Relaxed structures: TiNb4Mo5

Films of TiNb4Mo5 with (110) faces were cut to different thicknesses. Each has the bulk's composition, and bare surfaces. The in-plane lattice was held at the bulk's, and all atoms relaxed.

The (110) surface of TiNb4Mo5 (P4/mmm), 4.5 Å film, relaxed in r2SCAN:
20
Lattice="16.0058 0 0 0 4.5393 0 0 0 15.2521" pbc="T T F"
Mo 1.608 0 6.571
Mo 4.802 0 6.61
Mo 8.003 0 6.593
Mo 11.204 0 6.61
Mo 14.398 0 6.571
Ti 0 2.27 6.642
Nb 3.177 2.27 6.569
Nb 6.401 2.27 6.552
Nb 9.605 2.27 6.552
Nb 12.829 2.27 6.569
Ti 0 0 8.611
Mo 4.802 2.27 8.642
Mo 11.204 2.27 8.642
Nb 3.177 0 8.683
Nb 6.401 0 8.7
Nb 9.605 0 8.7
Nb 12.829 0 8.683
Mo 1.608 2.27 8.681
Mo 8.003 2.27 8.659
Mo 14.398 2.27 8.681

The (110) surface of TiNb4Mo5 (P4/mmm), 4.5 Å film, relaxed in PBEsol:
20
Lattice="15.8726 0 0 0 4.5043 0 0 0 15.2521" pbc="T T F"
Mo 1.591 0 6.608
Mo 4.761 0 6.616
Mo 7.936 0 6.602
Mo 11.111 0 6.616
Mo 14.282 0 6.608
Ti 0 2.252 6.615
Nb 3.154 2.252 6.564
Nb 6.35 2.252 6.551
Nb 9.523 2.252 6.551
Nb 12.719 2.252 6.564
Ti 0 0 8.637
Mo 1.591 2.252 8.644
Mo 4.761 2.252 8.636
Mo 7.936 2.252 8.65
Mo 11.111 2.252 8.636
Mo 14.282 2.252 8.644
Nb 3.154 0 8.688
Nb 6.35 0 8.701
Nb 9.523 0 8.701
Nb 12.719 0 8.688

The (110) surface of TiNb4Mo5 (P4/mmm), 6.8 Å film, relaxed in r2SCAN:
30
Lattice="16.0058 0 0 0 4.5393 0 0 0 17.5042" pbc="T T F"
Mo 1.594 0 6.517
Mo 4.786 0 6.535
Mo 8.003 0 6.537
Mo 11.22 0 6.535
Mo 14.412 0 6.517
Nb 3.166 2.27 6.523
Nb 6.394 2.27 6.498
Nb 9.612 2.27 6.498
Nb 12.84 2.27 6.523
Ti 0 2.27 6.614
Ti 0 0 8.752
Nb 3.174 0 8.752
Nb 6.396 0 8.752
Nb 9.609 0 8.752
Nb 12.832 0 8.752
Mo 1.605 2.27 8.752
Mo 4.799 2.27 8.752
Mo 8.003 2.27 8.752
Mo 11.207 2.27 8.752
Mo 14.401 2.27 8.752
Ti 0 2.27 10.89
Mo 1.594 0 10.987
Mo 4.786 0 10.969
Mo 8.003 0 10.968
Mo 11.22 0 10.969
Mo 14.412 0 10.987
Nb 3.166 2.27 10.981
Nb 6.394 2.27 11.007
Nb 9.612 2.27 11.007
Nb 12.84 2.27 10.981

The (110) surface of TiNb4Mo5 (P4/mmm), 6.8 Å film, relaxed in PBEsol:
30
Lattice="15.8726 0 0 0 4.5043 0 0 0 17.5042" pbc="T T F"
Mo 1.571 0 6.545
Mo 14.302 0 6.545
Nb 3.136 2.252 6.538
Nb 6.338 2.252 6.516
Nb 9.534 2.252 6.516
Nb 12.737 2.252 6.538
Mo 4.742 0 6.558
Mo 7.936 0 6.558
Mo 11.131 0 6.558
Ti 0 2.252 6.615
Ti 0 0 8.752
Nb 3.146 0 8.752
Nb 6.344 0 8.752
Nb 9.529 0 8.752
Nb 12.726 0 8.752
Mo 1.584 2.252 8.752
Mo 4.757 2.252 8.752
Mo 7.936 2.252 8.752
Mo 11.115 2.252 8.752
Mo 14.289 2.252 8.752
Mo 4.742 0 10.947
Mo 7.936 0 10.947
Mo 11.131 0 10.947
Ti 0 2.252 10.889
Mo 1.571 0 10.959
Mo 14.302 0 10.959
Nb 3.136 2.252 10.966
Nb 6.338 2.252 10.988
Nb 9.534 2.252 10.988
Nb 12.737 2.252 10.966

The (110) surface of TiNb4Mo5 (P4/mmm), 9.0 Å film, relaxed in r2SCAN:
40
Lattice="16.0058 0 0 0 4.5393 0 0 0 19.7562" pbc="T T F"
Mo 4.787 0 6.538
Mo 8.003 0 6.54
Mo 11.219 0 6.538
Nb 3.183 2.27 6.536
Nb 6.401 2.27 6.513
Nb 9.605 2.27 6.513
Nb 12.823 2.27 6.536
Mo 1.615 0 6.564
Mo 14.39 0 6.564
Ti 0 2.27 6.675
Nb 3.176 0 8.74
Nb 6.398 0 8.73
Nb 9.608 0 8.73
Nb 12.83 0 8.74
Mo 1.596 2.27 8.739
Mo 4.797 2.27 8.717
Mo 8.003 2.27 8.718
Mo 11.208 2.27 8.717
Mo 14.41 2.27 8.739
Ti 0 0 8.767
Mo 1.596 0 11.018
Mo 4.797 0 11.039
Mo 8.003 0 11.038
Mo 11.208 0 11.039
Mo 14.41 0 11.018
Ti 0 2.27 10.99
Nb 3.176 2.27 11.016
Nb 6.398 2.27 11.026
Nb 9.608 2.27 11.026
Nb 12.83 2.27 11.016
Ti 0 0 13.081
Nb 3.183 0 13.22
Nb 6.401 0 13.243
Nb 9.605 0 13.243
Nb 12.823 0 13.22
Mo 1.615 2.27 13.192
Mo 4.787 2.27 13.218
Mo 8.003 2.27 13.216
Mo 11.219 2.27 13.218
Mo 14.39 2.27 13.192

The (110) surface of TiNb4Mo5 (P4/mmm), 9.0 Å film, relaxed in PBEsol:
40
Lattice="15.8726 0 0 0 4.5043 0 0 0 19.7562" pbc="T T F"
Nb 6.347 2.252 6.537
Nb 9.526 2.252 6.537
Mo 1.594 0 6.597
Mo 4.746 0 6.569
Mo 7.936 0 6.571
Mo 11.127 0 6.569
Mo 14.279 0 6.597
Nb 3.153 2.252 6.562
Nb 12.72 2.252 6.562
Ti 0 2.252 6.68
Nb 3.147 0 8.75
Nb 6.343 0 8.741
Nb 9.529 0 8.741
Nb 12.726 0 8.75
Mo 1.576 2.252 8.747
Mo 4.755 2.252 8.728
Mo 7.936 2.252 8.729
Mo 11.118 2.252 8.728
Mo 14.297 2.252 8.747
Ti 0 0 8.769
Mo 1.576 0 11.009
Mo 4.755 0 11.028
Mo 7.936 0 11.027
Mo 11.118 0 11.028
Mo 14.297 0 11.009
Ti 0 2.252 10.987
Nb 3.147 2.252 11.006
Nb 6.343 2.252 11.016
Nb 9.529 2.252 11.016
Nb 12.726 2.252 11.006
Ti 0 0 13.076
Nb 3.153 0 13.194
Nb 6.347 0 13.219
Nb 9.526 0 13.219
Nb 12.72 0 13.194
Mo 1.594 2.252 13.16
Mo 4.746 2.252 13.187
Mo 7.936 2.252 13.186
Mo 11.127 2.252 13.187
Mo 14.279 2.252 13.16
